MoRhCu2 (P4/mmm)

This crystal was modelled from TiRhCu2 (P4/mmm) by replacing Ti by Mo.

The geometry is from r2SCAN (our DFT code, 500 eV cutoff) under symmetry constraints. Values from the hybrid HSE06 (our DFT code) follow a separate relaxation.

Computing times, on virtual CPUs of a shared AMD EPYC server
Method | k-points | One run
r2SCAN (our DFT code) | 10×10×9 | 41 s on 1 CPU
SCAN (VASP) | 10×10×9 | not given
HSE06 (our DFT code) | 8×8×7 | 73 s on 2 CPUs
HISS (our DFT code) | 8×8×7 | 76 s on 2 CPUs
One run is the wall time to compute the 4-atom cell from scratch, at fixed geometry with those k-points, plus any analysis of its bands, orbitals and charges, which differs between methods.

The plasma energy is the unscreened one, from the bands' slopes on the Fermi surface, which was sampled on a fine grid of its own, and not on the k-mesh. It is not the plasmon's energy, which is shifted by transitions between bands. Among metals that have been measured, Drude fits to optical data mostly come within 10% of such values for simple and noble metals. They are up to about 40% lower for transition metals and their compounds, and lower still for strongly correlated ones. The mean over directions is a root mean square. The product ρλ of resistivity and mean free path follows from the Fermi surface alone, which was sampled on a fine grid of its own, and not on the k-mesh. It assumes one mean free path λ for all electrons, and gives neither ρ nor λ by itself. The smaller it is, the less resistivity a thin film's or wire's surfaces add. As a guide to real films it is rough: among metals that have been measured, fits to resistivity against thickness match it for some, and are larger for most, at times tenfold. The mean over directions is a harmonic one, and can be far from the value in any one direction: here the values in the basal plane and along c differ by a factor of up to 1.8. HSE06 tends to make a metal's bands too wide and its moments too large, so a GGA is often nearer to measurement.

The crystal is tetragonal (P4/mmm). Its primitive cell in extended XYZ format, in Å:
4
Lattice="3.6674 0 0 0 3.6674 0 0 0 3.939" pbc="T T T"
Mo 0 0 0
Cu 0 1.834 1.97
Cu 1.834 0 1.97
Rh 1.834 1.834 0

At 0 K, PBEsol in our DFT code finds it unstable against strain, though SG4 in the program VASP finds no imaginary vibration at the zone centre. In r2SCAN it is unstable against its elements.

Property | Method and value
Formation energy (eV/atom) | r2SCAN gives 0.262, HSE06 gives 0.311
Volume per atom (Å³) | r2SCAN gives 13.24, HSE06 gives 13.44
Drude plasma energy (mean over directions), in eV | r2SCAN gives 5.42
Resistivity times mean free path, ρλ (mean over directions), in 10⁻¹⁶ Ω m² | r2SCAN gives 6.64

It has no band gap in r2SCAN, and the states at the Fermi level are mainly Mo d and Rh d. It has none in HSE06 or HISS either.